Trigonal In2Ga2S3Se from first principles

The starting structure is that of GaS (P6_3/mmc), with 1/2 of the Ga replaced by In and 1/4 of the S replaced by Se in one ordered arrangement.

VASP relaxed the cell in PBE+D3(BJ), with PBE PAW potentials (S, Ga_d, Se, In_d), a 450 eV cutoff, Gaussian smearing of 0.1 eV. That geometry also served for revTPSS (VASP).

Computing times, on virtual CPUs of a shared server
Method | k-points | One run
PBE+D3(BJ) (VASP) | 11×11×2 | 3.3 min on 1 CPU
revTPSS (VASP) | 11×11×2 | 9.9 min on 1 CPU
One run is the wall time to compute the 8-atom cell from scratch, at fixed geometry with those k-points, plus any analysis of its bands, orbitals and charges, which differs between methods.

The formation energy's elemental references include the S8 molecule.

The crystal is trigonal (P3m1). Its primitive cell in JSON:
{"lattice_angstrom": [[1.8798, -3.2559, 0.0], [-3.7596, 0.0, 0.0], [0.0, 0.0, -16.0257]], "species": ["S", "S", "S", "Ga", "Ga", "Se", "In", "In"], "fractional": [[0.6667, 0.3333, 0.1036], [0.0, 0.0, 0.5958], [0.6667, 0.3333, 0.4091], [0.6667, 0.3333, 0.659], [0.0, 0.0, 0.1669], [0.0, 0.0, 0.9123], [0.0, 0.0, 0.3308], [0.6667, 0.3333, 0.8225]]}

Property | Method and value
Band gap (eV) | PBE+D3(BJ) gives 0.77, revTPSS gives 0.93
Formation energy (eV/atom) | PBE+D3(BJ) gives −0.577
Volume per atom (Å³) | PBE+D3(BJ) gives 24.52
Harmonic-mean electron mass (m_e) | PBE+D3(BJ) gives 0.142
Harmonic-mean hole mass (m_e) | PBE+D3(BJ) gives 0.28

In PBE+D3(BJ) the gap is direct; the conduction edge is mainly Ga s and S s.